Relaxed structures: GeSi5N8

In GeSi5N8, one N atom in 16 (site 6 of 8) was replaced by C or O. All runs used one cell of 28 atoms, in which the atoms and the lattice relaxed.

C substituting for N (site 6 of 8) in GeSi5N8 (Pm), 1 in 16, spin-polarized, relaxed in PBEsol (VASP):
28
Lattice="0 -5.914 0 7.7135 0 -0.023 -3.8631 -2.957 6.7088" pbc="T T T"
N 5.32 -5.914 0.1
N 5.352 -2.957 0.1
Ge 5.263 -4.432 1.138
Ge 5.263 -1.482 1.138
Si 2.237 -4.403 1.528
Si 2.237 -1.511 1.528
C 1.382 -5.914 2.024
N 1.376 -2.957 1.966
N -1.024 -4.429 2.309
N 3.818 -4.41 2.256
N -1.024 -1.485 2.309
N 3.818 -1.504 2.256
Si -0.193 -2.957 2.735
Si -0.253 -5.914 2.804
Si 4.068 -7.398 3.974
Si 4.068 -4.43 3.974
N -0.022 -5.914 4.513
N 4.875 -5.914 4.482
N -0.002 -2.957 4.465
N 4.877 -2.957 4.505
N 2.445 -7.392 4.637
N 2.445 -4.436 4.637
Si 1.612 -5.914 5.09
Si 1.612 -2.957 5.089
Si -1.416 -5.914 5.541
Si -1.391 -2.957 5.532
N -1.418 -7.389 6.488
N -1.418 -4.439 6.488

O substituting for N (site 6 of 8) in GeSi5N8 (Pm), 1 in 16, relaxed in PBEsol (VASP):
28
Lattice="0 -5.9083 0 7.6932 0 -0.0001 -3.833 -2.9542 6.7108" pbc="T T T"
N 5.3 -5.908 0.13
N 5.284 -2.954 0.118
Ge 5.253 -4.425 1.168
Ge 5.253 -1.483 1.168
Si 2.24 -4.369 1.531
Si 2.24 -1.539 1.531
O 1.379 -5.908 1.992
N 1.367 -2.954 1.995
N -0.962 -4.438 2.274
N 3.791 -4.442 2.281
N -0.962 -1.47 2.274
N 3.791 -1.466 2.281
Si -0.221 -5.908 2.789
Si -0.187 -2.954 2.764
Si 4.066 -7.384 3.997
Si 4.066 -4.433 3.997
N 0.013 -5.908 4.493
N 4.891 -5.908 4.5
N 0.007 -2.954 4.488
N 4.884 -2.954 4.498
N 2.456 -7.384 4.673
N 2.456 -4.432 4.673
Si 1.629 -5.908 5.124
Si 1.623 -2.954 5.125
Si -1.385 -5.908 5.547
Si -1.388 -2.954 5.537
N -1.421 -7.39 6.502
N -1.421 -4.427 6.502
